Relaxed structures: RbCaH3

In RbCaH3, one Ca atom in 8 was replaced by Sr, Y or Ag. All runs used one cell of 40 atoms, in which the atoms and the lattice relaxed.

RbCaH3 (Pm-3m), relaxed in r2SCAN (our DFT code):
{"group": "Pm-3m", "cell": {"a": 4.515}, "sites": [["Ca", "1b", 0.5, 0.5, 0.5], ["H", "3c", 0, 0.5, 0.5], ["Rb", "1a", 0, 0, 0]]}

RbCaH3 (Pm-3m), relaxed in vdW-DF3-opt1 (Quantum ESPRESSO):
{"group": "Pm-3m", "cell": {"a": 4.445}, "sites": [["Ca", "1b", 0.5, 0.5, 0.5], ["H", "3c", 0, 0.5, 0.5], ["Rb", "1a", 0, 0, 0]]}

RbCaH3 (Pm-3m), relaxed in BLYP (VASP):
{"group": "Pm-3m", "cell": {"a": 4.578}, "sites": [["Ca", "1b", 0.5, 0.5, 0.5], ["H", "3c", 0, 0.5, 0.5], ["Rb", "1a", 0, 0, 0]]}

Sr substituting for Ca in RbCaH3 (Pm-3m), 1 in 8, relaxed in r2SCAN (our DFT code):
{"group": "Pm-3m", "cell": {"a": 9.104}, "sites": [["Ca", "1b", 0.5, 0.5, 0.5], ["Ca", "3c", 0, 0.5, 0.5], ["Ca", "3d", 0, 0, 0.5], ["H", "6e", 0, 0, 0.259], ["H", "6f", 0.2505, 0.5, 0.5], ["H", "12h", 0, 0.2508, 0.5], ["Rb", "8g", 0.2519, 0.2519, 0.2519], ["Sr", "1a", 0, 0, 0]]}

Sr substituting for Ca in RbCaH3 (Pm-3m), 1 in 8, relaxed in PBEsol (our DFT code):
{"group": "Pm-3m", "cell": {"a": 9.015}, "sites": [["Ca", "1b", 0.5, 0.5, 0.5], ["Ca", "3c", 0, 0.5, 0.5], ["Ca", "3d", 0, 0, 0.5], ["H", "6e", 0, 0, 0.2588], ["H", "6f", 0.2504, 0.5, 0.5], ["H", "12h", 0, 0.2507, 0.5], ["Rb", "8g", 0.252, 0.252, 0.252], ["Sr", "1a", 0, 0, 0]]}

Sr substituting for Ca in RbCaH3 (Pm-3m), 1 in 8, relaxed in vdW-DF3-opt1 (Quantum ESPRESSO):
{"group": "Pm-3m", "cell": {"a": 8.961}, "sites": [["Ca", "1b", 0.5, 0.5, 0.5], ["Ca", "3c", 0, 0.5, 0.5], ["Ca", "3d", 0, 0, 0.5], ["H", "6e", 0, 0, 0.2589], ["H", "6f", 0.2504, 0.5, 0.5], ["H", "12h", 0, 0.2506, 0.5], ["Rb", "8g", 0.2518, 0.2518, 0.2518], ["Sr", "1a", 0, 0, 0]]}

Sr substituting for Ca in RbCaH3 (Pm-3m), 1 in 8, relaxed in BLYP (VASP):
{"group": "Pm-3m", "cell": {"a": 9.233}, "sites": [["Ca", "1b", 0.5, 0.5, 0.5], ["Ca", "3c", 0, 0.5, 0.5], ["Ca", "3d", 0, 0, 0.5], ["H", "6e", 0, 0, 0.2595], ["H", "6f", 0.2506, 0.5, 0.5], ["H", "12h", 0, 0.251, 0.5], ["Rb", "8g", 0.2523, 0.2523, 0.2523], ["Sr", "1a", 0, 0, 0]]}

Y substituting for Ca in RbCaH3 (Pm-3m), 1 in 8, spin-polarized, relaxed in r2SCAN (our DFT code):
{"group": "Pm-3m", "cell": {"a": 9.016}, "sites": [["Ca", "1b", 0.5, 0.5, 0.5], ["Ca", "3c", 0, 0.5, 0.5], ["Ca", "3d", 0, 0, 0.5], ["H", "6e", 0, 0, 0.2437], ["H", "6f", 0.2502, 0.5, 0.5], ["H", "12h", 0, 0.2494, 0.5], ["Rb", "8g", 0.2541, 0.2541, 0.2541], ["Y", "1a", 0, 0, 0]]}

Y substituting for Ca in RbCaH3 (Pm-3m), 1 in 8, spin-polarized, relaxed in PBEsol (our DFT code):
{"group": "Pm-3m", "cell": {"a": 8.927}, "sites": [["Ca", "1b", 0.5, 0.5, 0.5], ["Ca", "3c", 0, 0.5, 0.5], ["Ca", "3d", 0, 0, 0.5], ["H", "6e", 0, 0, 0.2444], ["H", "6f", 0.2502, 0.5, 0.5], ["H", "12h", 0, 0.2494, 0.5], ["Rb", "8g", 0.2542, 0.2542, 0.2542], ["Y", "1a", 0, 0, 0]]}

Y substituting for Ca in RbCaH3 (Pm-3m), 1 in 8, spin-polarized, relaxed in BLYP (VASP):
{"group": "Pm-3m", "cell": {"a": 9.145}, "sites": [["Ca", "1b", 0.5, 0.5, 0.5], ["Ca", "3c", 0, 0.5, 0.5], ["Ca", "3d", 0, 0, 0.5], ["H", "6e", 0, 0, 0.2434], ["H", "6f", 0.2502, 0.5, 0.5], ["H", "12h", 0, 0.2493, 0.5], ["Rb", "8g", 0.2541, 0.2541, 0.2541], ["Y", "1a", 0, 0, 0]]}

Ag substituting for Ca in RbCaH3 (Pm-3m), 1 in 8, spin-polarized, relaxed in r2SCAN (our DFT code):
{"group": "Pm-3m", "cell": {"a": 8.918}, "sites": [["Ag", "1a", 0, 0, 0], ["Ca", "1b", 0.5, 0.5, 0.5], ["Ca", "3c", 0, 0.5, 0.5], ["Ca", "3d", 0, 0, 0.5], ["H", "6e", 0, 0, 0.2273], ["H", "6f", 0.2491, 0.5, 0.5], ["H", "12h", 0, 0.2486, 0.5], ["Rb", "8g", 0.245, 0.245, 0.245]]}

Ag substituting for Ca in RbCaH3 (Pm-3m), 1 in 8, spin-polarized, relaxed in PBEsol (our DFT code):
{"group": "Pm-3m", "cell": {"a": 8.828}, "sites": [["Ag", "1a", 0, 0, 0], ["Ca", "1b", 0.5, 0.5, 0.5], ["Ca", "3c", 0, 0.5, 0.5], ["Ca", "3d", 0, 0, 0.5], ["H", "6e", 0, 0, 0.2245], ["H", "6f", 0.2491, 0.5, 0.5], ["H", "12h", 0, 0.2488, 0.5], ["Rb", "8g", 0.245, 0.245, 0.245]]}

Ag substituting for Ca in RbCaH3 (Pm-3m), 1 in 8, spin-polarized, relaxed in BLYP (VASP):
{"group": "Pm-3m", "cell": {"a": 9.061}, "sites": [["Ag", "1a", 0, 0, 0], ["Ca", "1b", 0.5, 0.5, 0.5], ["Ca", "3c", 0, 0.5, 0.5], ["Ca", "3d", 0, 0, 0.5], ["H", "6e", 0, 0, 0.2312], ["H", "6f", 0.2491, 0.5, 0.5], ["H", "12h", 0, 0.2486, 0.5], ["Rb", "8g", 0.2455, 0.2455, 0.2455]]}
